Relaxed structures: Zr2Sn

One point defect at a time was put into Zr2Sn: Zr vacancy; Sn vacancy; B interstitial. The perfect cell has 24 atoms. Its lattice was held, and the atoms relaxed.

Zr2Sn (I4/mcm), relaxed in r2SCAN+SOC:
{"group": "I4/mcm", "cell": {"a": 6.938, "c": 5.709}, "sites": [["Sn", "4a", 0, 0, 0.25], ["Zr", "8h", 0.1497, 0.3503, 0]]}

A neutral Zr vacancy in Zr2Sn (I4/mcm), 24-atom cell, relaxed in r2SCAN:
{"group": "Immm", "cell": {"a": 9.813, "b": 9.813, "c": 11.419}, "sites": [["Sn", "16o", 0.2277, 0.2625, 0.377], ["Zr", "2b", 0, 0.5, 0.5], ["Zr", "4e", 0.1466, 0, 0], ["Zr", "4f", 0.1592, 0, 0.5], ["Zr", "4g", 0, 0.3409, 0], ["Zr", "8l", 0, 0.1486, 0.2354], ["Zr", "8m", 0.1535, 0.5, 0.2285]]}

A neutral Zr vacancy in Zr2Sn (I4/mcm), 24-atom cell, relaxed in PBEsol:
{"group": "Immm", "cell": {"a": 9.687, "b": 9.687, "c": 11.353}, "sites": [["Sn", "16o", 0.2261, 0.2631, 0.377], ["Zr", "2b", 0, 0.5, 0.5], ["Zr", "4e", 0.1464, 0, 0], ["Zr", "4f", 0.157, 0, 0.5], ["Zr", "4g", 0, 0.3399, 0], ["Zr", "8l", 0, 0.1478, 0.2338], ["Zr", "8m", 0.1538, 0.5, 0.2273]]}

A neutral Zr vacancy in Zr2Sn (I4/mcm), 24-atom cell, relaxed in r2SCAN+SOC:
{"group": "Immm", "cell": {"a": 9.812, "b": 9.812, "c": 11.418}, "sites": [["Sn", "16o", 0.2278, 0.2624, 0.377], ["Zr", "2b", 0, 0.5, 0.5], ["Zr", "4e", 0.1466, 0, 0], ["Zr", "4f", 0.1592, 0, 0.5], ["Zr", "4g", 0, 0.3409, 0], ["Zr", "8l", 0, 0.1487, 0.2355], ["Zr", "8m", 0.1535, 0.5, 0.2285]]}

A neutral Sn vacancy in Zr2Sn (I4/mcm), 24-atom cell, relaxed in r2SCAN:
{"group": "I422", "cell": {"a": 9.813, "c": 11.419}, "sites": [["Sn", "2b", 0, 0, 0.5], ["Sn", "4c", 0, 0.5, 0], ["Sn", "4d", 0, 0.5, 0.25], ["Sn", "4e", 0, 0, 0.2401], ["Zr", "16k", 0.0974, 0.248, 0.8758], ["Zr", "16k", 0.1024, 0.2491, 0.3744]]}

A neutral Sn vacancy in Zr2Sn (I4/mcm), 24-atom cell, relaxed in PBEsol:
{"group": "I422", "cell": {"a": 9.687, "c": 11.353}, "sites": [["Sn", "2b", 0, 0, 0.5], ["Sn", "4c", 0, 0.5, 0], ["Sn", "4d", 0, 0.5, 0.25], ["Sn", "4e", 0, 0, 0.2411], ["Zr", "16k", 0.0969, 0.2471, 0.8773], ["Zr", "16k", 0.1034, 0.2491, 0.3749]]}

A neutral Sn vacancy in Zr2Sn (I4/mcm), 24-atom cell, relaxed in r2SCAN+SOC:
{"group": "I422", "cell": {"a": 9.812, "c": 11.418}, "sites": [["Sn", "2b", 0, 0, 0.5], ["Sn", "4c", 0, 0.5, 0], ["Sn", "4d", 0, 0.5, 0.25], ["Sn", "4e", 0, 0, 0.2401], ["Zr", "16k", 0.0973, 0.248, 0.8758], ["Zr", "16k", 0.1023, 0.2491, 0.3744]]}

A neutral B interstitial in Zr2Sn (I4/mcm), 24-atom cell, relaxed in r2SCAN:
{"group": "Imm2", "cell": {"a": 9.813, "b": 11.419, "c": 9.813}, "sites": [["B", "2a", 0, 0, 0.1603], ["Sn", "8e", 0.2445, 0.3733, 0.2438], ["Sn", "8e", 0.2493, 0.3761, 0.7519], ["Zr", "2a", 0, 0, 0.3828], ["Zr", "2a", 0, 0, 0.6605], ["Zr", "2b", 0, 0.5, 0.3491], ["Zr", "2b", 0, 0.5, 0.6489], ["Zr", "4c", 0.149, 0.5, 0.9971], ["Zr", "4c", 0.1602, 0, 0.9878], ["Zr", "4d", 0, 0.2374, 0.1476], ["Zr", "4d", 0, 0.248, 0.8471], ["Zr", "8e", 0.1507, 0.2542, 0.5]]}

A neutral B interstitial in Zr2Sn (I4/mcm), 24-atom cell, relaxed in PBEsol:
{"group": "Imm2", "cell": {"a": 9.687, "b": 11.353, "c": 9.687}, "sites": [["B", "2a", 0, 0, 0.1598], ["Sn", "8e", 0.2435, 0.3731, 0.2431], ["Sn", "8e", 0.2492, 0.3762, 0.7521], ["Zr", "2a", 0, 0, 0.385], ["Zr", "2a", 0, 0, 0.662], ["Zr", "2b", 0, 0.5, 0.3503], ["Zr", "2b", 0, 0.5, 0.6491], ["Zr", "4c", 0.148, 0.5, 0.9969], ["Zr", "4c", 0.1621, 0, 0.9873], ["Zr", "4d", 0, 0.2355, 0.147], ["Zr", "4d", 0, 0.2471, 0.8479], ["Zr", "8e", 0.1502, 0.2545, 0.4997]]}

A neutral B interstitial in Zr2Sn (I4/mcm), 24-atom cell, relaxed in r2SCAN+SOC:
{"group": "Imm2", "cell": {"a": 9.812, "b": 11.418, "c": 9.812}, "sites": [["B", "2a", 0, 0, 0.1602], ["Sn", "8e", 0.2445, 0.3733, 0.2439], ["Sn", "8e", 0.2493, 0.3761, 0.7519], ["Zr", "2a", 0, 0, 0.3827], ["Zr", "2a", 0, 0, 0.6605], ["Zr", "2b", 0, 0.5, 0.349], ["Zr", "2b", 0, 0.5, 0.6489], ["Zr", "4c", 0.149, 0.5, 0.9972], ["Zr", "4c", 0.1603, 0, 0.9878], ["Zr", "4d", 0, 0.2374, 0.1476], ["Zr", "4d", 0, 0.248, 0.8471], ["Zr", "8e", 0.1507, 0.2542, 0.5]]}
